Relaxed structures: HfZrN2Cl2

Sheets with different numbers of (0001) layers were taken from layered HfZrN2Cl2, stacked as in the bulk. Each sheet stands free in vacuum, and its atoms and in-plane lattice relaxed.

A sheet of HfZrN2Cl2 (R3m), 3 layers, relaxed in PBE+D3(BJ) (VASP):
18
Lattice="3.5822 0 0 -1.7911 3.1023 0 0 0 37.5748" pbc="T T F"
Cl 1.791 1.034 6.487
Zr 0 0 8.3
N 0 2.068 8.765
N 0 0 10.48
Hf 0 2.068 10.914
Cl 1.791 1.034 12.709
Cl 0 0 15.681
Zr 0 2.068 17.486
N 1.791 1.034 17.95
N 0 2.068 19.665
Hf 1.791 1.034 20.098
Cl 0 0 21.892
Cl 0 2.068 24.866
Zr 1.791 1.034 26.671
N 0 0 27.136
N 1.791 1.034 28.851
Hf 0 0 29.285
Cl 0 2.068 31.088
